Relaxed structures: GeSb4Te7

A uniaxial stress strained GeSb4Te7 along [0001]. Positive strain is tensile. Indices refer to the conventional cell of the ordered crystal (P-3m1). The atoms and the rest of the lattice relaxed, so that the only stress is the imposed one.

GeSb4Te7 (P-3m1), -1% uniaxial strain along [0001], relaxed in rev-vdW-DF2 (Quantum ESPRESSO):
{"group": "P-3m1", "cell": {"a": 4.321, "c": 23.386}, "sites": [["Ge", "1b", 0, 0, 0.5], ["Sb", "2d", "1/3", "2/3", 0.0844], ["Sb", "2d", "1/3", "2/3", 0.3436], ["Te", "1a", 0, 0, 0], ["Te", "2c", 0, 0, 0.2704], ["Te", "2d", "1/3", "2/3", 0.5713], ["Te", "2d", "1/3", "2/3", 0.8421]]}

GeSb4Te7 (P-3m1), -0.5% uniaxial strain along [0001], relaxed in rev-vdW-DF2 (Quantum ESPRESSO):
{"group": "P-3m1", "cell": {"a": 4.315, "c": 23.504}, "sites": [["Ge", "1b", 0, 0, 0.5], ["Sb", "2d", "1/3", "2/3", 0.0842], ["Sb", "2d", "1/3", "2/3", 0.3439], ["Te", "1a", 0, 0, 0], ["Te", "2c", 0, 0, 0.2709], ["Te", "2d", "1/3", "2/3", 0.5712], ["Te", "2d", "1/3", "2/3", 0.8425]]}

GeSb4Te7 (P-3m1), +0.5% uniaxial strain along [0001], relaxed in rev-vdW-DF2 (Quantum ESPRESSO):
{"group": "P-3m1", "cell": {"a": 4.304, "c": 23.741}, "sites": [["Ge", "1b", 0, 0, 0.5], ["Sb", "2d", "1/3", "2/3", 0.0838], ["Sb", "2d", "1/3", "2/3", 0.3445], ["Te", "1a", 0, 0, 0], ["Te", "2c", 0, 0, 0.2719], ["Te", "2d", "1/3", "2/3", 0.5709], ["Te", "2d", "1/3", "2/3", 0.8433]]}

GeSb4Te7 (P-3m1), +1% uniaxial strain along [0001], relaxed in rev-vdW-DF2 (Quantum ESPRESSO):
{"group": "P-3m1", "cell": {"a": 4.3, "c": 23.859}, "sites": [["Ge", "1b", 0, 0, 0.5], ["Sb", "2d", "1/3", "2/3", 0.0836], ["Sb", "2d", "1/3", "2/3", 0.3448], ["Te", "1a", 0, 0, 0], ["Te", "2c", 0, 0, 0.2725], ["Te", "2d", "1/3", "2/3", 0.5707], ["Te", "2d", "1/3", "2/3", 0.8438]]}

GeSb4Te7 (P-3m1), +1% uniaxial strain along [0001], other dimensions held, relaxed in rev-vdW-DF2 (Quantum ESPRESSO):
{"group": "P-3m1", "cell": {"a": 4.31, "c": 23.859}, "sites": [["Ge", "1b", 0, 0, 0.5], ["Sb", "2d", "1/3", "2/3", 0.0836], ["Sb", "2d", "1/3", "2/3", 0.3449], ["Te", "1a", 0, 0, 0], ["Te", "2c", 0, 0, 0.2727], ["Te", "2d", "1/3", "2/3", 0.5707], ["Te", "2d", "1/3", "2/3", 0.844]]}
